Tetragonal WIr2Co from first principles

This crystal was derived from WIr2Co (Cmcm) by relaxing it anew from a structure of space group I4/mmm.

How was it computed?
r2SCAN: meta-GGA DFT (VASP), gave the structure
PBEsol: plane-wave DFT (VASP), relaxed for itself
MACE-MPA-0: machine-learned potential, relaxed for itself

Computing times, on virtual CPUs of a shared AMD EPYC server
Method | k-points | One run
r2SCAN (VASP) | 14×14×14 | not given
PBEsol (VASP) | 14×14×14 | not given
MACE-MPA-0 | n/a | under 1 s on 1 CPU
PBEsol+DMFT (w2dynamics) | 10×10×10 | 4.9 min on 8 CPUs
One run is the wall time to compute the 4-atom cell from scratch, at fixed geometry with those k-points, plus any analysis of its bands, orbitals and charges, which differs between methods. DMFT's k-points and times are for primitive cells, which can have fewer atoms, and one run covers its bands and all the iterations of its loop.

r2SCAN tends to overstate a metal's moments. The Fermi velocity is from interpolated bands, which at times puts it 10 to 20% too low. The density of states is a broadened average over interpolated bands, and can be 20% or more from the value at the Fermi level itself. Bulk WIr2Co (I4/mmm) was computed with parallel spins. At its relaxed geometry under PBEsol, the lower of two antiparallel starts ends within 15 meV per magnetic atom, so the true order is left open. That test may not hold for r2SCAN, which finds much larger moments.

What does the calculation predict?
Property | r2SCAN | PBEsol | MACE-MPA-0
Formation energy (eV/atom) | −0.241 | −0.221 | −0.224
Spin moment per atom (μB) | 0.46 | 0.33 | n/a
Volume per atom (Å³) | 13.88 | 13.56 | 13.98
Bulk modulus (GPa) | n/a | n/a | 324
Density of states at E_F (states/eV per atom) | 0.44 | 0.82 | n/a
Mean Fermi velocity (10⁵ m/s) | 5.5 | 3.7 | n/a

It has no band gap in r2SCAN, and the states at the Fermi level are mainly Ir d and Co d. Dynamical mean-field theory (PBEsol+DMFT in w2dynamics; U = 7.3 eV and J = 0.88 eV on Co d) describes the paramagnet at 600 K. Such results depend on U and J. The paramagnet is a Fermi liquid. It has a mass enhancement of 1.6 and no large unscreened d moment.

What is known of its stability?
At 0 K, MACE-MPA-0 finds no imaginary vibration in a supercell of 32 atoms.

Where are the atoms?
The crystal is tetragonal (I4/mmm). Its primitive cell in fractional coordinates:
a, b, c = 4.626, 4.626, 4.626 Å; α, β, γ = 130.77°, 130.77°, 72.18°
Co 0.5 0.5 0
W 0 0 0
Ir 0.75 0.25 0.5
Ir 0.25 0.75 0.5